Relaxed structures: Sc2GaAlO6

A uniaxial stress strained Sc2GaAlO6 along [010]. Positive strain is tensile. Indices refer to the conventional cell of the ordered crystal (Cm). The atoms and the rest of the lattice relaxed, so that the only stress is the imposed one.

Sc2GaAlO6 (Cm), relaxed in r2SCAN+D3(BJ)-ATM:
{"group": "Cm", "cell": {"a": 11.757, "b": 3.049, "c": 6.35, "beta": 106.83}, "sites": [["Al", "2a", 0.1529, 0.5, 0.3201], ["Ga", "2a", 0.3929, 0.5, 0.1909], ["O", "2a", 0.0224, 0.5, 0.7707], ["O", "2a", 0.1637, 0, 0.5248], ["O", "2a", 0.1697, 0, 0.1497], ["O", "2a", 0.3016, 0.5, 0.8865], ["O", "2a", 0.3307, 0.5, 0.4348], ["O", "2a", 0.4843, 0, 0.2281], ["Sc", "2a", 0.133, 0, 0.8274], ["Sc", "2a", 0.3488, 0, 0.6668]]}

Sc2GaAlO6 (Cm), -1% uniaxial strain along [010], relaxed in r2SCAN:
{"group": "Cm", "cell": {"a": 11.822, "b": 3.025, "c": 6.37, "beta": 106.79}, "sites": [["Al", "2a", 0.1528, 0.5, 0.3203], ["Ga", "2a", 0.3925, 0.5, 0.191], ["O", "2a", 0.022, 0.5, 0.7701], ["O", "2a", 0.1643, 0, 0.5252], ["O", "2a", 0.1694, 0, 0.1493], ["O", "2a", 0.3015, 0.5, 0.8871], ["O", "2a", 0.3307, 0.5, 0.4344], ["O", "2a", 0.4846, 0, 0.2282], ["Sc", "2a", 0.1332, 0, 0.8274], ["Sc", "2a", 0.349, 0, 0.6671]]}

Sc2GaAlO6 (Cm), -1% uniaxial strain along [010], relaxed in PBEsol:
{"group": "Cm", "cell": {"a": 11.77, "b": 3.021, "c": 6.366, "beta": 106.77}, "sites": [["Al", "2a", 0.1533, 0.5, 0.3212], ["Ga", "2a", 0.3904, 0.5, 0.1897], ["O", "2a", 0.0223, 0.5, 0.772], ["O", "2a", 0.1635, 0, 0.5248], ["O", "2a", 0.1727, 0, 0.1496], ["O", "2a", 0.2999, 0.5, 0.8839], ["O", "2a", 0.3317, 0.5, 0.4381], ["O", "2a", 0.4841, 0, 0.2249], ["Sc", "2a", 0.1331, 0, 0.8271], ["Sc", "2a", 0.349, 0, 0.6686]]}

Sc2GaAlO6 (Cm), -1% uniaxial strain along [010], relaxed in r2SCAN+D3(BJ)-ATM:
{"group": "Cm", "cell": {"a": 11.784, "b": 3.018, "c": 6.36, "beta": 106.77}, "sites": [["Al", "2a", 0.1528, 0.5, 0.3204], ["Ga", "2a", 0.392, 0.5, 0.1906], ["O", "2a", 0.0221, 0.5, 0.7709], ["O", "2a", 0.1637, 0, 0.5247], ["O", "2a", 0.1704, 0, 0.1497], ["O", "2a", 0.3011, 0.5, 0.8865], ["O", "2a", 0.331, 0.5, 0.435], ["O", "2a", 0.4845, 0, 0.2272], ["Sc", "2a", 0.1335, 0, 0.8276], ["Sc", "2a", 0.349, 0, 0.6673]]}

Sc2GaAlO6 (Cm), -2% uniaxial strain along [010], relaxed in r2SCAN:
{"group": "Cm", "cell": {"a": 11.85, "b": 2.994, "c": 6.379, "beta": 106.73}, "sites": [["Al", "2a", 0.1527, 0.5, 0.3206], ["Ga", "2a", 0.3917, 0.5, 0.1907], ["O", "2a", 0.0217, 0.5, 0.7702], ["O", "2a", 0.1643, 0, 0.5252], ["O", "2a", 0.17, 0, 0.1492], ["O", "2a", 0.3011, 0.5, 0.887], ["O", "2a", 0.3309, 0.5, 0.4345], ["O", "2a", 0.4848, 0, 0.2275], ["Sc", "2a", 0.1337, 0, 0.8275], ["Sc", "2a", 0.3492, 0, 0.6676]]}

Sc2GaAlO6 (Cm), -2% uniaxial strain along [010], relaxed in PBEsol:
{"group": "Cm", "cell": {"a": 11.792, "b": 2.99, "c": 6.378, "beta": 106.7}, "sites": [["Al", "2a", 0.1532, 0.5, 0.3215], ["Ga", "2a", 0.3895, 0.5, 0.1894], ["O", "2a", 0.022, 0.5, 0.7725], ["O", "2a", 0.1634, 0, 0.5247], ["O", "2a", 0.1735, 0, 0.1496], ["O", "2a", 0.2993, 0.5, 0.8839], ["O", "2a", 0.332, 0.5, 0.4383], ["O", "2a", 0.4842, 0, 0.2239], ["Sc", "2a", 0.1337, 0, 0.8273], ["Sc", "2a", 0.3492, 0, 0.669]]}

Sc2GaAlO6 (Cm), -2% uniaxial strain along [010], relaxed in r2SCAN+D3(BJ)-ATM:
{"group": "Cm", "cell": {"a": 11.81, "b": 2.987, "c": 6.371, "beta": 106.71}, "sites": [["Al", "2a", 0.1527, 0.5, 0.3207], ["Ga", "2a", 0.3911, 0.5, 0.1904], ["O", "2a", 0.0217, 0.5, 0.7712], ["O", "2a", 0.1638, 0, 0.5246], ["O", "2a", 0.1711, 0, 0.1496], ["O", "2a", 0.3006, 0.5, 0.8865], ["O", "2a", 0.3312, 0.5, 0.4351], ["O", "2a", 0.4847, 0, 0.2263], ["Sc", "2a", 0.134, 0, 0.8278], ["Sc", "2a", 0.3492, 0, 0.6678]]}

Sc2GaAlO6 (Cm), -3% uniaxial strain along [010], relaxed in r2SCAN:
{"group": "Cm", "cell": {"a": 11.877, "b": 2.964, "c": 6.389, "beta": 106.67}, "sites": [["Al", "2a", 0.1526, 0.5, 0.3208], ["Ga", "2a", 0.3908, 0.5, 0.1905], ["O", "2a", 0.0213, 0.5, 0.7704], ["O", "2a", 0.1643, 0, 0.5251], ["O", "2a", 0.1707, 0, 0.1491], ["O", "2a", 0.3006, 0.5, 0.887], ["O", "2a", 0.3312, 0.5, 0.4347], ["O", "2a", 0.4849, 0, 0.2266], ["Sc", "2a", 0.1342, 0, 0.8277], ["Sc", "2a", 0.3493, 0, 0.668]]}

Sc2GaAlO6 (Cm), -3% uniaxial strain along [010], relaxed in PBEsol:
{"group": "Cm", "cell": {"a": 11.815, "b": 2.96, "c": 6.39, "beta": 106.63}, "sites": [["Al", "2a", 0.1531, 0.5, 0.3217], ["Ga", "2a", 0.3886, 0.5, 0.189], ["O", "2a", 0.0217, 0.5, 0.7728], ["O", "2a", 0.1634, 0, 0.5247], ["O", "2a", 0.1742, 0, 0.1496], ["O", "2a", 0.2989, 0.5, 0.8838], ["O", "2a", 0.3322, 0.5, 0.4384], ["O", "2a", 0.4843, 0, 0.223], ["Sc", "2a", 0.1342, 0, 0.8275], ["Sc", "2a", 0.3494, 0, 0.6694]]}

Sc2GaAlO6 (Cm), -3% uniaxial strain along [010], relaxed in r2SCAN+D3(BJ)-ATM:
{"group": "Cm", "cell": {"a": 11.836, "b": 2.957, "c": 6.381, "beta": 106.65}, "sites": [["Al", "2a", 0.1526, 0.5, 0.3209], ["Ga", "2a", 0.3903, 0.5, 0.1901], ["O", "2a", 0.0213, 0.5, 0.7715], ["O", "2a", 0.1638, 0, 0.5246], ["O", "2a", 0.1717, 0, 0.1495], ["O", "2a", 0.3002, 0.5, 0.8866], ["O", "2a", 0.3315, 0.5, 0.4353], ["O", "2a", 0.4848, 0, 0.2254], ["Sc", "2a", 0.1345, 0, 0.8279], ["Sc", "2a", 0.3493, 0, 0.6682]]}

Sc2GaAlO6 (Cm), -3% uniaxial strain along [010], other dimensions held, relaxed in r2SCAN:
{"group": "Cm", "cell": {"a": 11.797, "b": 2.964, "c": 6.359, "beta": 106.85}, "sites": [["Al", "2a", 0.1526, 0.5, 0.3205], ["Ga", "2a", 0.3903, 0.5, 0.1908], ["O", "2a", 0.0215, 0.5, 0.7716], ["O", "2a", 0.1633, 0, 0.5238], ["O", "2a", 0.1724, 0, 0.1496], ["O", "2a", 0.2998, 0.5, 0.8863], ["O", "2a", 0.3317, 0.5, 0.4363], ["O", "2a", 0.4847, 0, 0.2245], ["Sc", "2a", 0.1344, 0, 0.8274], ["Sc", "2a", 0.3493, 0, 0.6693]]}

Sc2GaAlO6 (Cm), -3% uniaxial strain along [010], other dimensions held, relaxed in PBEsol:
{"group": "Cm", "cell": {"a": 11.747, "b": 2.96, "c": 6.354, "beta": 106.85}, "sites": [["Al", "2a", 0.1532, 0.5, 0.3212], ["Ga", "2a", 0.388, 0.5, 0.1896], ["O", "2a", 0.0218, 0.5, 0.774], ["O", "2a", 0.1624, 0, 0.5232], ["O", "2a", 0.1761, 0, 0.15], ["O", "2a", 0.298, 0.5, 0.8831], ["O", "2a", 0.3327, 0.5, 0.4403], ["O", "2a", 0.4841, 0, 0.2206], ["Sc", "2a", 0.1343, 0, 0.8268], ["Sc", "2a", 0.3494, 0, 0.6711]]}

Sc2GaAlO6 (Cm), -3% uniaxial strain along [010], other dimensions held, relaxed in r2SCAN+D3(BJ)-ATM:
{"group": "Cm", "cell": {"a": 11.758, "b": 2.957, "c": 6.35, "beta": 106.84}, "sites": [["Al", "2a", 0.1526, 0.5, 0.3205], ["Ga", "2a", 0.3897, 0.5, 0.1905], ["O", "2a", 0.0216, 0.5, 0.7727], ["O", "2a", 0.1627, 0, 0.5232], ["O", "2a", 0.1735, 0, 0.15], ["O", "2a", 0.2994, 0.5, 0.8858], ["O", "2a", 0.332, 0.5, 0.4369], ["O", "2a", 0.4845, 0, 0.2232], ["Sc", "2a", 0.1347, 0, 0.8275], ["Sc", "2a", 0.3493, 0, 0.6696]]}
